Computed properties of Hg2OTe (I-42d)

This crystal was built from Cd2OTe (I-42d) by replacing Cd by Hg.

How was it computed?
Our DFT code relaxed the cell in r2SCAN, with our DFT code's soft PAW datasets, plane waves to 500 eV, Gaussian smearing of 0.1 eV. A copy was also relaxed with PBEsol (our DFT code) and the machine-learned potential SevenNet-l3i5.

Computing times, on virtual CPUs of a shared AMD EPYC server
Method | k-points | One run
r2SCAN (our DFT code) | 8×8×8 | 2.6 min on 1 CPU
r2SCAN (VASP) | 8×8×8 | not given
PBEsol (our DFT code) | 8×8×8 | 90 s on 1 CPU
TM (VASP) | 8×8×8 | not given
r2SCAN+D3(BJ) (our DFT code) | 8×8×8 | 81 s on 1 CPU
HSE06 (our DFT code) | 8×8×8 | 95 s on 16 CPUs
SevenNet-l3i5 | n/a | under 1 s on 1 CPU
One run is the wall time to compute the 8-atom cell from scratch, at fixed geometry with those k-points, plus any analysis of its bands, orbitals and charges, which differs between methods.

What does the calculation predict?
Property | Method and value
Formation energy (eV/atom) | r2SCAN gives −0.163, PBEsol gives −0.143, SevenNet-l3i5 gives −0.131
Volume per atom (Å³) | r2SCAN gives 24.94, PBEsol gives 24.39, SevenNet-l3i5 gives 25.55
Bulk modulus (GPa) | PBEsol gives 63, SevenNet-l3i5 gives 61
Shear modulus (GPa) | PBEsol gives 7, SevenNet-l3i5 gives 5
Debye temperature from elasticity (K) | PBEsol gives 104, SevenNet-l3i5 gives 91
Highest TO phonon at Γ (cm⁻¹) | r2SCAN gives 346, PBEsol gives 344, SevenNet-l3i5 gives 353

It has no band gap in r2SCAN. It has none in HSE06 either.

What is known of its stability?
At 0 K, r2SCAN finds no imaginary vibration at the zone centre, though SevenNet-l3i5 finds a vibration that is very soft or unstable.

Where are the atoms?
data_Hg2OTe
_symmetry_space_group_name_H-M 'I-42d'
_symmetry_Int_Tables_number 122
_cell_length_a 5.847
_cell_length_b 5.847
_cell_length_c 11.672
_cell_angle_alpha 90
_cell_angle_beta 90
_cell_angle_gamma 90
loop_
_atom_site_label
_atom_site_fract_x
_atom_site_fract_y
_atom_site_fract_z
O1 0 0 0
Hg1 0.25 0.3335 0.375
Te1 0 0 0.5

Hg has 2 O at 2.28 and 2 Te at 2.84 Å.